Relaxed structures: K3OI

In K3OI, a fraction x of the K atoms was replaced by Cs. Every composition used one cell of 5 atoms with 3 of these sites, and the atoms and the lattice relaxed.

K3OI (Pm-3m), relaxed in HSE06 (our DFT code):
{"group": "Pm-3m", "cell": {"a": 5.323}, "sites": [["I", "1a", 0, 0, 0], ["K", "3c", 0, 0.5, 0.5], ["O", "1b", 0.5, 0.5, 0.5]]}

K3OI (Pm-3m), relaxed in PBEsol+D4 (our DFT code):
{"group": "Pm-3m", "cell": {"a": 5.224}, "sites": [["I", "1a", 0, 0, 0], ["K", "3c", 0, 0.5, 0.5], ["O", "1b", 0.5, 0.5, 0.5]]}

K3OI (Pm-3m), relaxed in r2SCAN+D4 (our DFT code):
{"group": "Pm-3m", "cell": {"a": 5.276}, "sites": [["I", "1a", 0, 0, 0], ["K", "3c", 0, 0.5, 0.5], ["O", "1b", 0.5, 0.5, 0.5]]}

K3OI (Pm-3m), relaxed in TM (VASP):
{"group": "Pm-3m", "cell": {"a": 5.271}, "sites": [["I", "1a", 0, 0, 0], ["K", "3c", 0, 0.5, 0.5], ["O", "1b", 0.5, 0.5, 0.5]]}

K3OI (Pm-3m), relaxed in sX-LDA (VASP):
{"group": "Pm-3m", "cell": {"a": 5.16}, "sites": [["I", "1a", 0, 0, 0], ["K", "3c", 0, 0.5, 0.5], ["O", "1b", 0.5, 0.5, 0.5]]}

CsK2OI (P4/mmm), relaxed in HSE06 (our DFT code):
{"group": "P4/mmm", "cell": {"a": 5.413, "c": 5.837}, "sites": [["Cs", "1c", 0.5, 0.5, 0], ["I", "1a", 0, 0, 0], ["K", "2e", 0, 0.5, 0.5], ["O", "1d", 0.5, 0.5, 0.5]]}

CsK2OI (P4/mmm), relaxed in r2SCAN (our DFT code):
{"group": "P4/mmm", "cell": {"a": 5.399, "c": 5.807}, "sites": [["Cs", "1c", 0.5, 0.5, 0], ["I", "1a", 0, 0, 0], ["K", "2e", 0, 0.5, 0.5], ["O", "1d", 0.5, 0.5, 0.5]]}

CsK2OI (P4/mmm), relaxed in PBEsol+D4 (our DFT code):
{"group": "P4/mmm", "cell": {"a": 5.304, "c": 5.707}, "sites": [["Cs", "1c", 0.5, 0.5, 0], ["I", "1a", 0, 0, 0], ["K", "2e", 0, 0.5, 0.5], ["O", "1d", 0.5, 0.5, 0.5]]}

CsK2OI (P4/mmm), relaxed in r2SCAN+D4 (our DFT code):
{"group": "P4/mmm", "cell": {"a": 5.38, "c": 5.781}, "sites": [["Cs", "1c", 0.5, 0.5, 0], ["I", "1a", 0, 0, 0], ["K", "2e", 0, 0.5, 0.5], ["O", "1d", 0.5, 0.5, 0.5]]}

CsK2OI (P4/mmm), relaxed in TM (VASP):
{"group": "P4/mmm", "cell": {"a": 5.368, "c": 5.775}, "sites": [["Cs", "1c", 0.5, 0.5, 0], ["I", "1a", 0, 0, 0], ["K", "2e", 0, 0.5, 0.5], ["O", "1d", 0.5, 0.5, 0.5]]}

CsK2OI (P4/mmm), relaxed in sX-LDA (VASP):
{"group": "P4/mmm", "cell": {"a": 5.245, "c": 5.636}, "sites": [["Cs", "1c", 0.5, 0.5, 0], ["I", "1a", 0, 0, 0], ["K", "2e", 0, 0.5, 0.5], ["O", "1d", 0.5, 0.5, 0.5]]}

CsK2OI (P4/mmm), relaxed in LDA (SIESTA):
{"group": "P4/mmm", "cell": {"a": 5.22, "c": 5.613}, "sites": [["Cs", "1c", 0.5, 0.5, 0], ["I", "1a", 0, 0, 0], ["K", "2e", 0, 0.5, 0.5], ["O", "1d", 0.5, 0.5, 0.5]]}

Cs2KOI (P4/mmm), relaxed in r2SCAN (our DFT code):
{"group": "P4/mmm", "cell": {"a": 5.922, "c": 5.318}, "sites": [["Cs", "2e", 0, 0.5, 0.5], ["I", "1a", 0, 0, 0], ["K", "1c", 0.5, 0.5, 0], ["O", "1d", 0.5, 0.5, 0.5]]}

Cs2KOI (P4/mmm), relaxed in PBEsol+D4 (our DFT code):
{"group": "P4/mmm", "cell": {"a": 5.793, "c": 5.227}, "sites": [["Cs", "2e", 0, 0.5, 0.5], ["I", "1a", 0, 0, 0], ["K", "1c", 0.5, 0.5, 0], ["O", "1d", 0.5, 0.5, 0.5]]}

Cs2KOI (P4/mmm), relaxed in r2SCAN+D4 (our DFT code):
{"group": "P4/mmm", "cell": {"a": 5.896, "c": 5.301}, "sites": [["Cs", "2e", 0, 0.5, 0.5], ["I", "1a", 0, 0, 0], ["K", "1c", 0.5, 0.5, 0], ["O", "1d", 0.5, 0.5, 0.5]]}

Cs2KOI (P4/mmm), relaxed in TM (VASP):
{"group": "P4/mmm", "cell": {"a": 5.874, "c": 5.294}, "sites": [["Cs", "2e", 0, 0.5, 0.5], ["I", "1a", 0, 0, 0], ["K", "1c", 0.5, 0.5, 0], ["O", "1d", 0.5, 0.5, 0.5]]}

Cs2KOI (P4/mmm), relaxed in sX-LDA (VASP):
{"group": "P4/mmm", "cell": {"a": 5.729, "c": 5.185}, "sites": [["Cs", "2e", 0, 0.5, 0.5], ["I", "1a", 0, 0, 0], ["K", "1c", 0.5, 0.5, 0], ["O", "1d", 0.5, 0.5, 0.5]]}

Cs2KOI (P4/mmm), relaxed in LDA (SIESTA):
{"group": "P4/mmm", "cell": {"a": 5.705, "c": 5.135}, "sites": [["Cs", "2e", 0, 0.5, 0.5], ["I", "1a", 0, 0, 0], ["K", "1c", 0.5, 0.5, 0], ["O", "1d", 0.5, 0.5, 0.5]]}

Cs3OI (Pm-3m), relaxed in HSE06 (our DFT code):
{"group": "Pm-3m", "cell": {"a": 5.891}, "sites": [["Cs", "3c", 0, 0.5, 0.5], ["I", "1a", 0, 0, 0], ["O", "1b", 0.5, 0.5, 0.5]]}

Cs3OI (Pm-3m), relaxed in PBEsol+D4 (our DFT code):
{"group": "Pm-3m", "cell": {"a": 5.743}, "sites": [["Cs", "3c", 0, 0.5, 0.5], ["I", "1a", 0, 0, 0], ["O", "1b", 0.5, 0.5, 0.5]]}

Cs3OI (Pm-3m), relaxed in r2SCAN+D4 (our DFT code):
{"group": "Pm-3m", "cell": {"a": 5.847}, "sites": [["Cs", "3c", 0, 0.5, 0.5], ["I", "1a", 0, 0, 0], ["O", "1b", 0.5, 0.5, 0.5]]}

Cs3OI (Pm-3m), relaxed in TM (VASP):
{"group": "Pm-3m", "cell": {"a": 5.822}, "sites": [["Cs", "3c", 0, 0.5, 0.5], ["I", "1a", 0, 0, 0], ["O", "1b", 0.5, 0.5, 0.5]]}

Cs3OI (Pm-3m), relaxed in LDA (SIESTA):
{"group": "Pm-3m", "cell": {"a": 5.647}, "sites": [["Cs", "3c", 0, 0.5, 0.5], ["I", "1a", 0, 0, 0], ["O", "1b", 0.5, 0.5, 0.5]]}
